Relaxed structures: SrPbSn2O6

A uniaxial stress strained SrPbSn2O6 along [010]. Positive strain is tensile. Indices refer to the conventional cell of the ordered crystal (Amm2). The atoms and the rest of the lattice relaxed, so that the only stress is the imposed one.

SrPbSn2O6 (Amm2), unstable to distortion according to a learned potential, relaxed in PBE (VASP):
{"group": "Amm2", "cell": {"a": 4.194, "b": 8.212, "c": 8.131}, "sites": [["O", "2b", 0.5, 0, 0.3104], ["O", "2b", 0.5, 0, 0.7219], ["O", "4d", 0, 0.2318, 0.2718], ["O", "4e", 0.5, 0.1956, 0.0102], ["Pb", "2a", 0, 0, 0.4817], ["Sn", "4e", 0.5, 0.2483, 0.7572], ["Sr", "2a", 0, 0, 0.9999]]}

SrPbSn2O6 (Amm2), -1.5% uniaxial strain along [010], relaxed in PBE (VASP):
{"group": "Amm2", "cell": {"a": 4.216, "b": 8.089, "c": 8.148}, "sites": [["O", "2b", 0.5, 0, 0.3137], ["O", "2b", 0.5, 0, 0.7179], ["O", "4d", 0, 0.233, 0.2712], ["O", "4e", 0.5, 0.1946, 0.01], ["Pb", "2a", 0, 0, 0.4841], ["Sn", "4e", 0.5, 0.2489, 0.7572], ["Sr", "2a", 0, 0, 0.9996]]}

SrPbSn2O6 (Amm2), +1.5% uniaxial strain along [010], relaxed in PBE (VASP):
{"group": "Amm2", "cell": {"a": 4.173, "b": 8.335, "c": 8.115}, "sites": [["O", "2b", 0.5, 0, 0.3073], ["O", "2b", 0.5, 0, 0.7254], ["O", "4d", 0, 0.2305, 0.2721], ["O", "4e", 0.5, 0.1965, 0.0103], ["Pb", "2a", 0, 0, 0.4793], ["Sn", "4e", 0.5, 0.2474, 0.7572], ["Sr", "2a", 0, 0, 0.001]]}

SrPbSn2O6 (Amm2), +3% uniaxial strain along [010], relaxed in PBE (VASP):
{"group": "Amm2", "cell": {"a": 4.153, "b": 8.459, "c": 8.099}, "sites": [["O", "2b", 0.5, 0, 0.3045], ["O", "2b", 0.5, 0, 0.7283], ["O", "4d", 0, 0.2287, 0.272], ["O", "4e", 0.5, 0.1971, 0.0103], ["Pb", "2a", 0, 0, 0.4767], ["Sn", "4e", 0.5, 0.2464, 0.7572], ["Sr", "2a", 0, 0, 0.0034]]}

SrPbSn2O6 (Amm2), +3% uniaxial strain along [010], other dimensions held, relaxed in PBE (VASP):
{"group": "Amm2", "cell": {"a": 4.194, "b": 8.459, "c": 8.131}, "sites": [["O", "2b", 0.5, 0, 0.306], ["O", "2b", 0.5, 0, 0.7288], ["O", "4d", 0, 0.2286, 0.2726], ["O", "4e", 0.5, 0.1969, 0.0106], ["Pb", "2a", 0, 0, 0.4751], ["Sn", "4e", 0.5, 0.2466, 0.7573], ["Sr", "2a", 0, 0, 0.0012]]}
